Relaxed structures: C6H10Cl4N4Pt

Hydrostatic pressure was applied to C6H10Cl4N4Pt. The atoms and the lattice relaxed at each pressure.

C6H10Cl4N4Pt (P-1), relaxed in HSE06+D3 (VASP):
{"group": "P-1", "cell": {"a": 7.067, "b": 7.2, "c": 7.295, "alpha": 65.22, "beta": 71.71, "gamma": 81.08}, "sites": [["C", "2i", 0.0545, 0.7974, 0.2622], ["C", "2i", 0.0967, 0.252, 0.5513], ["C", "2i", 0.2243, 0.8142, 0.3107], ["Cl", "2i", 0.2698, 0.3598, 0.9344], ["Cl", "2i", 0.4211, 0.8208, 0.7789], ["H", "2i", 0.0442, 0.8163, 0.1115], ["H", "2i", 0.088, 0.2989, 0.2444], ["H", "2i", 0.2526, 0.2786, 0.5146], ["H", "2i", 0.2603, 0.7776, 0.6054], ["H", "2i", 0.3747, 0.8514, 0.2137], ["N", "2i", 0.0193, 0.2634, 0.402], ["N", "2i", 0.1744, 0.7761, 0.5146], ["Pt", "1e", 0.5, 0.5, 0]]}

C6H10Cl4N4Pt (P-1), relaxed in rVV10 (our DFT code):
{"group": "P-1", "cell": {"a": 7.043, "b": 7.079, "c": 7.239, "alpha": 65.42, "beta": 71.27, "gamma": 80.68}, "sites": [["C", "2i", 0.0537, 0.7971, 0.2546], ["C", "2i", 0.1, 0.2518, 0.5559], ["C", "2i", 0.2265, 0.8131, 0.302], ["Cl", "2i", 0.2675, 0.3587, 0.9254], ["Cl", "2i", 0.4218, 0.8336, 0.7739], ["H", "2i", 0.0437, 0.8162, 0.1019], ["H", "2i", 0.0906, 0.3005, 0.2426], ["H", "2i", 0.2578, 0.2776, 0.518], ["H", "2i", 0.2626, 0.778, 0.6016], ["H", "2i", 0.3789, 0.8496, 0.2035], ["N", "2i", 0.022, 0.264, 0.4035], ["N", "2i", 0.1762, 0.7747, 0.5098], ["Pt", "1e", 0.5, 0.5, 0]]}

C6H10Cl4N4Pt (P-1), relaxed in r2SCAN+D3(BJ)-ATM (our DFT code):
{"group": "P-1", "cell": {"a": 7.024, "b": 7.09, "c": 7.237, "alpha": 65.43, "beta": 71.37, "gamma": 80.84}, "sites": [["C", "2i", 0.0526, 0.7957, 0.2592], ["C", "2i", 0.1006, 0.2531, 0.5526], ["C", "2i", 0.2239, 0.813, 0.307], ["Cl", "2i", 0.2704, 0.3615, 0.9261], ["Cl", "2i", 0.4219, 0.828, 0.7783], ["H", "2i", 0.043, 0.8143, 0.1074], ["H", "2i", 0.0918, 0.3004, 0.2423], ["H", "2i", 0.2577, 0.2799, 0.5149], ["H", "2i", 0.2589, 0.7771, 0.605], ["H", "2i", 0.3758, 0.8497, 0.2095], ["N", "2i", 0.0231, 0.2644, 0.4017], ["N", "2i", 0.1732, 0.7751, 0.5132], ["Pt", "1e", 0.5, 0.5, 0]]}

C6H10Cl4N4Pt (P-1), at 1.5 GPa, relaxed in HSE06+D3 (VASP):
{"group": "P-1", "cell": {"a": 6.872, "b": 6.897, "c": 7.114, "alpha": 71.12, "beta": 65.91, "gamma": 79.54}, "sites": [["C", "2i", 0.1794, 0.7752, 0.7012], ["C", "2i", 0.1998, 0.9491, 0.7479], ["C", "2i", 0.256, 0.1012, 0.5551], ["Cl", "2i", 0.1658, 0.578, 0.2261], ["Cl", "2i", 0.361, 0.2681, 0.9254], ["H", "2i", 0.1363, 0.623, 0.802], ["H", "2i", 0.1795, 0.9609, 0.9016], ["H", "2i", 0.2175, 0.7362, 0.401], ["H", "2i", 0.2879, 0.2595, 0.5154], ["H", "2i", 0.3065, 0.0883, 0.2419], ["N", "2i", 0.2223, 0.824, 0.4921], ["N", "2i", 0.2681, 0.0206, 0.4037], ["Pt", "1e", 0.5, 0.5, 0]]}

C6H10Cl4N4Pt (P-1), at 1.5 GPa, relaxed in rVV10 (our DFT code):
{"group": "P-1", "cell": {"a": 6.784, "b": 6.919, "c": 7.093, "alpha": 70.7, "beta": 66.08, "gamma": 79.52}, "sites": [["C", "2i", 0.1812, 0.7723, 0.7078], ["C", "2i", 0.1996, 0.9479, 0.7538], ["C", "2i", 0.2537, 0.1027, 0.5592], ["Cl", "2i", 0.1547, 0.5769, 0.2306], ["Cl", "2i", 0.3593, 0.2654, 0.9195], ["H", "2i", 0.14, 0.6184, 0.8094], ["H", "2i", 0.1794, 0.9589, 0.909], ["H", "2i", 0.2176, 0.7336, 0.4038], ["H", "2i", 0.2835, 0.2626, 0.5188], ["H", "2i", 0.3057, 0.0901, 0.2409], ["N", "2i", 0.2235, 0.8213, 0.4958], ["N", "2i", 0.2665, 0.0221, 0.4053], ["Pt", "1e", 0.5, 0.5, 0]]}

C6H10Cl4N4Pt (P-1), at 1.5 GPa, relaxed in r2SCAN+D3(BJ) (our DFT code):
{"group": "P-1", "cell": {"a": 6.772, "b": 6.866, "c": 7.06, "alpha": 70.69, "beta": 65.97, "gamma": 79.3}, "sites": [["C", "2i", 0.1786, 0.7758, 0.7063], ["C", "2i", 0.2005, 0.9509, 0.7513], ["C", "2i", 0.2572, 0.1045, 0.5559], ["Cl", "2i", 0.1583, 0.5776, 0.2272], ["Cl", "2i", 0.3626, 0.2691, 0.918], ["H", "2i", 0.1351, 0.6226, 0.8086], ["H", "2i", 0.1812, 0.9621, 0.9059], ["H", "2i", 0.2152, 0.737, 0.4033], ["H", "2i", 0.2904, 0.2637, 0.5143], ["H", "2i", 0.3071, 0.0913, 0.2399], ["N", "2i", 0.2207, 0.8247, 0.4949], ["N", "2i", 0.2676, 0.0237, 0.4037], ["Pt", "1e", 0.5, 0.5, 0]]}

C6H10Cl4N4Pt (P-1), at 1.5 GPa, relaxed in r2SCAN+D3(BJ)-ATM (our DFT code):
{"group": "P-1", "cell": {"a": 6.805, "b": 6.862, "c": 7.092, "alpha": 70.75, "beta": 65.71, "gamma": 79.41}, "sites": [["C", "2i", 0.179, 0.7763, 0.7044], ["C", "2i", 0.2015, 0.9515, 0.7492], ["C", "2i", 0.2576, 0.1053, 0.5545], ["Cl", "2i", 0.1589, 0.5794, 0.2255], ["Cl", "2i", 0.3621, 0.2692, 0.9188], ["H", "2i", 0.136, 0.6229, 0.8064], ["H", "2i", 0.1825, 0.9625, 0.9031], ["H", "2i", 0.2149, 0.7377, 0.4027], ["H", "2i", 0.2906, 0.2647, 0.513], ["H", "2i", 0.306, 0.0925, 0.24], ["N", "2i", 0.2207, 0.8253, 0.494], ["N", "2i", 0.2674, 0.0245, 0.4031], ["Pt", "1e", 0.5, 0.5, 0]]}

C6H10Cl4N4Pt (P-1), at 3 GPa, relaxed in HSE06+D3 (VASP):
{"group": "P-1", "cell": {"a": 6.691, "b": 6.787, "c": 7.002, "alpha": 70.53, "beta": 66.13, "gamma": 78.57}, "sites": [["C", "2i", 0.173, 0.7767, 0.7088], ["C", "2i", 0.1983, 0.9535, 0.7513], ["C", "2i", 0.2606, 0.1049, 0.5526], ["Cl", "2i", 0.1563, 0.5804, 0.2267], ["Cl", "2i", 0.362, 0.2697, 0.9173], ["H", "2i", 0.124, 0.6242, 0.8141], ["H", "2i", 0.1783, 0.9676, 0.9061], ["H", "2i", 0.2106, 0.7333, 0.4063], ["H", "2i", 0.2988, 0.2645, 0.5082], ["H", "2i", 0.312, 0.0868, 0.2367], ["N", "2i", 0.219, 0.8227, 0.4962], ["N", "2i", 0.2711, 0.0209, 0.4018], ["Pt", "1e", 0.5, 0.5, 0]]}

C6H10Cl4N4Pt (P-1), at 3 GPa, relaxed in rVV10 (our DFT code):
{"group": "P-1", "cell": {"a": 6.676, "b": 6.777, "c": 7.022, "alpha": 69.96, "beta": 66.08, "gamma": 78.14}, "sites": [["C", "2i", 0.1712, 0.7742, 0.7156], ["C", "2i", 0.1971, 0.9531, 0.7561], ["C", "2i", 0.2602, 0.1063, 0.5554], ["Cl", "2i", 0.1479, 0.58, 0.231], ["Cl", "2i", 0.3635, 0.2657, 0.9121], ["H", "2i", 0.1216, 0.6203, 0.8225], ["H", "2i", 0.1761, 0.9671, 0.9117], ["H", "2i", 0.2087, 0.73, 0.4108], ["H", "2i", 0.2987, 0.2675, 0.5098], ["H", "2i", 0.3138, 0.0877, 0.2361], ["N", "2i", 0.2181, 0.8198, 0.5009], ["N", "2i", 0.2713, 0.0218, 0.4034], ["Pt", "1e", 0.5, 0.5, 0]]}

C6H10Cl4N4Pt (P-1), at 3 GPa, relaxed in r2SCAN+D3(BJ) (our DFT code):
{"group": "P-1", "cell": {"a": 6.644, "b": 6.741, "c": 6.977, "alpha": 70.06, "beta": 65.99, "gamma": 78.24}, "sites": [["C", "2i", 0.1712, 0.776, 0.7143], ["C", "2i", 0.1983, 0.9544, 0.7548], ["C", "2i", 0.2615, 0.1074, 0.5538], ["Cl", "2i", 0.151, 0.5791, 0.2281], ["Cl", "2i", 0.366, 0.2688, 0.9113], ["H", "2i", 0.1218, 0.6223, 0.8213], ["H", "2i", 0.1787, 0.9681, 0.91], ["H", "2i", 0.208, 0.7325, 0.41], ["H", "2i", 0.3012, 0.268, 0.5074], ["H", "2i", 0.3129, 0.0887, 0.236], ["N", "2i", 0.2169, 0.8221, 0.5001], ["N", "2i", 0.2706, 0.0228, 0.4028], ["Pt", "1e", 0.5, 0.5, 0]]}

C6H10Cl4N4Pt (P-1), at 3 GPa, relaxed in r2SCAN+D3(BJ)-ATM (our DFT code):
{"group": "P-1", "cell": {"a": 6.667, "b": 6.741, "c": 6.994, "alpha": 70.09, "beta": 65.88, "gamma": 78.4}, "sites": [["C", "2i", 0.1716, 0.7766, 0.7128], ["C", "2i", 0.1986, 0.9549, 0.7535], ["C", "2i", 0.2617, 0.1082, 0.553], ["Cl", "2i", 0.1518, 0.58, 0.2268], ["Cl", "2i", 0.3656, 0.2694, 0.9112], ["H", "2i", 0.1225, 0.6227, 0.8194], ["H", "2i", 0.1787, 0.9684, 0.9086], ["H", "2i", 0.2086, 0.7336, 0.4088], ["H", "2i", 0.3011, 0.269, 0.5069], ["H", "2i", 0.3126, 0.0903, 0.2357], ["N", "2i", 0.217, 0.8231, 0.499], ["N", "2i", 0.2708, 0.0239, 0.4021], ["Pt", "1e", 0.5, 0.5, 0]]}

C6H10Cl4N4Pt (P-1), at 6 GPa, relaxed in HSE06+D3 (VASP):
{"group": "P-1", "cell": {"a": 6.513, "b": 6.598, "c": 6.852, "alpha": 69.48, "beta": 66.23, "gamma": 77.34}, "sites": [["C", "2i", 0.163, 0.778, 0.7193], ["C", "2i", 0.196, 0.9587, 0.757], ["C", "2i", 0.2671, 0.1106, 0.5503], ["Cl", "2i", 0.1466, 0.581, 0.2286], ["Cl", "2i", 0.3672, 0.2716, 0.904], ["H", "2i", 0.1058, 0.6241, 0.8304], ["H", "2i", 0.1754, 0.9743, 0.9142], ["H", "2i", 0.2019, 0.7304, 0.4122], ["H", "2i", 0.3144, 0.2721, 0.5008], ["H", "2i", 0.3206, 0.0879, 0.2297], ["N", "2i", 0.2133, 0.8219, 0.5018], ["N", "2i", 0.2756, 0.0227, 0.3996], ["Pt", "1e", 0.5, 0.5, 0]]}

C6H10Cl4N4Pt (P-1), at 6 GPa, relaxed in rVV10 (our DFT code):
{"group": "P-1", "cell": {"a": 6.48, "b": 6.644, "c": 6.875, "alpha": 68.85, "beta": 66.65, "gamma": 76.88}, "sites": [["C", "2i", 0.1606, 0.777, 0.7243], ["C", "2i", 0.1934, 0.9591, 0.7592], ["C", "2i", 0.2674, 0.1103, 0.5505], ["Cl", "2i", 0.1391, 0.581, 0.2325], ["Cl", "2i", 0.3671, 0.2695, 0.8996], ["H", "2i", 0.1009, 0.6242, 0.8373], ["H", "2i", 0.1716, 0.9757, 0.9164], ["H", "2i", 0.2011, 0.7261, 0.4164], ["H", "2i", 0.3157, 0.2718, 0.4992], ["H", "2i", 0.325, 0.0848, 0.2277], ["N", "2i", 0.2135, 0.8183, 0.5053], ["N", "2i", 0.2771, 0.0214, 0.3994], ["Pt", "1e", 0.5, 0.5, 0]]}

C6H10Cl4N4Pt (P-1), at 6 GPa, relaxed in r2SCAN+D3(BJ) (our DFT code):
{"group": "P-1", "cell": {"a": 6.477, "b": 6.578, "c": 6.842, "alpha": 68.84, "beta": 66.27, "gamma": 76.92}, "sites": [["C", "2i", 0.1585, 0.7799, 0.7231], ["C", "2i", 0.1949, 0.9616, 0.7573], ["C", "2i", 0.2701, 0.1128, 0.5478], ["Cl", "2i", 0.1427, 0.5812, 0.2295], ["Cl", "2i", 0.3691, 0.2738, 0.8972], ["H", "2i", 0.0978, 0.6268, 0.837], ["H", "2i", 0.1745, 0.978, 0.9141], ["H", "2i", 0.1979, 0.73, 0.4159], ["H", "2i", 0.3216, 0.2739, 0.4951], ["H", "2i", 0.3248, 0.0875, 0.2266], ["N", "2i", 0.2105, 0.8222, 0.5042], ["N", "2i", 0.277, 0.0242, 0.398], ["Pt", "1e", 0.5, 0.5, 0]]}

C6H10Cl4N4Pt (P-1), at 6 GPa, relaxed in r2SCAN+D3(BJ)-ATM (our DFT code):
{"group": "P-1", "cell": {"a": 6.497, "b": 6.582, "c": 6.85, "alpha": 68.88, "beta": 66.17, "gamma": 76.96}, "sites": [["C", "2i", 0.1583, 0.7808, 0.7221], ["C", "2i", 0.1954, 0.9618, 0.7565], ["C", "2i", 0.2707, 0.1129, 0.5472], ["Cl", "2i", 0.1429, 0.5816, 0.2287], ["Cl", "2i", 0.3695, 0.2745, 0.8968], ["H", "2i", 0.0976, 0.6278, 0.8359], ["H", "2i", 0.1755, 0.9776, 0.9131], ["H", "2i", 0.1971, 0.7316, 0.4149], ["H", "2i", 0.3228, 0.2737, 0.4946], ["H", "2i", 0.3242, 0.0886, 0.2263], ["N", "2i", 0.2097, 0.8235, 0.5034], ["N", "2i", 0.277, 0.0249, 0.3974], ["Pt", "1e", 0.5, 0.5, 0]]}
